Relaxed structures: In2BP2As

Films of In2BP2As with (100) faces were cut to different thicknesses. Each has the bulk's composition, and bare surfaces. Indices refer to the conventional cell of the ordered crystal (I-4m2). The in-plane lattice was held at the bulk's, and all atoms relaxed.

The (100) surface of In2BP2As (I-4m2), 3.8 Å film, relaxed in PBEsol (GPAW):
12
Lattice="3.7886 0 0 0 17.3629 0 0 0 14.8955" pbc="T T F"
As 0 4.669 5.066
In 1.894 3.176 5.893
P 0 15.528 6.331
B 0 0.032 6.587
P 1.894 0.896 6.749
In 0 6.084 7.196
In 1.894 14.765 7.699
P 0 9.577 8.146
B 1.894 8.714 8.309
P 1.894 6.847 8.564
In 0 11.857 9.003
As 1.894 13.351 9.829

The (100) surface of In2BP2As (I-4m2), 5.7 Å film, relaxed in PBEsol (GPAW):
18
Lattice="3.7886 0 0 0 17.3629 0 0 0 16.791" pbc="T T F"
As 0 4.495 5.979
P 0 9.451 6.328
P 0 16.562 6.529
In 1.894 2.895 6.706
In 1.894 14.965 6.818
B 1.894 8.737 7.032
P 1.894 1.005 8.395
In 0 5.651 8.395
P 1.894 7.376 8.395
In 0 10.917 8.395
As 1.894 12.856 8.395
B 0 17.273 8.395
B 1.894 8.737 9.759
In 1.894 14.965 9.973
In 1.894 2.895 10.085
P 0 16.562 10.262
P 0 9.451 10.463
As 0 4.495 10.812

The (100) surface of In2BP2As (I-4m2), 7.6 Å film, relaxed in PBEsol (GPAW):
24
Lattice="3.7886 0 0 0 17.3629 0 0 0 18.6865" pbc="T T F"
As 0 4.617 6.196
P 0 9.131 6.31
P 0 16.692 6.498
In 1.894 15.134 6.801
In 1.894 3.084 7.027
B 1.894 8.583 7.146
In 0 11.046 7.954
As 1.894 12.854 7.975
B 0 0.002 8.354
P 1.894 1.074 8.498
In 0 5.785 8.553
P 1.894 7.493 8.739
P 0 16.174 9.948
In 1.894 14.466 10.134
P 0 9.756 10.188
B 1.894 8.684 10.332
In 1.894 2.365 10.733
As 0 4.173 10.711
B 0 17.264 11.541
In 0 11.766 11.659
In 0 6.453 11.886
P 1.894 8.011 12.188
P 1.894 0.449 12.376
As 1.894 13.298 12.491
